Monoclinic ZnHg2TeSSe from first principles

This crystal was modelled from CdHg2S2Se (Cmc21) by replacing 50% of the S by Te in an ordered pattern, then replacing Cd by Zn.

Method
PBEsol: plane-wave DFT (our DFT code), gave the structure
HSE06: hybrid DFT (VASP), at the PBEsol geometry
PET-MAD-S 1.6: machine-learned potential, relaxed for itself

Computing times, on virtual CPUs of a shared Intel Xeon server
Method | k-points | One run
PBEsol (our DFT code) | 4×4×4 | 3.5 min on 1 CPU
r2SCAN (our DFT code) | 4×4×4 | 2 min on 2 CPUs
HSE06 (VASP) | 2×2×2 | not given
HSE12 (VASP) | 2×2×2 | not given
PET-MAD-S 1.6 | n/a | under 1 s on 1 CPU
One run is the wall time to compute the 12-atom cell from scratch, at fixed geometry with those k-points, plus any analysis of its bands, orbitals and charges, which differs between methods.

Spin-orbit coupling is left out of the properties listed below, though the crystal holds Hg and Te. The formation energy's elemental references include the S8 molecule.

Properties
Property | PBEsol | HSE06 | PET-MAD-S 1.6
Band gap (eV) | 0.00 | 0.85 | n/a
Formation energy (eV/atom) | −0.316 | n/a | −0.413
Volume per atom (Å³) | 26.95 | n/a | 27.67
Bulk modulus (GPa) | 54 | n/a | 50
Shear modulus (GPa) | 18 | n/a | 18

It has no band gap in PBEsol. The hybrid HSE12 in the program VASP disagrees on the band gap, giving 1.15 eV.

Stability
At 0 K, PBEsol finds no imaginary vibration at the zone centre.

Structure
The crystal is monoclinic (P21). Its primitive cell in POSCAR format:
ZnHg2TeSSe
1.0
6.3281 -3.6267 0
6.3768 3.7111 0
0 0 6.9382
S Te Se Zn Hg
2 2 2 2 4
Direct
0.9759 0.3449 0.3813
0.0241 0.6551 0.8813
0.6738 0.0187 0.3792
0.3262 0.9813 0.8792
0.6493 0.3565 0.8503
0.3507 0.6435 0.3503
0.6714 0.3596 0.4961
0.3286 0.6404 0.9961
0.9818 0.3533 0.0125
0.0182 0.6467 0.5125
0.6918 0.9958 0.9768
0.3082 0.0042 0.4768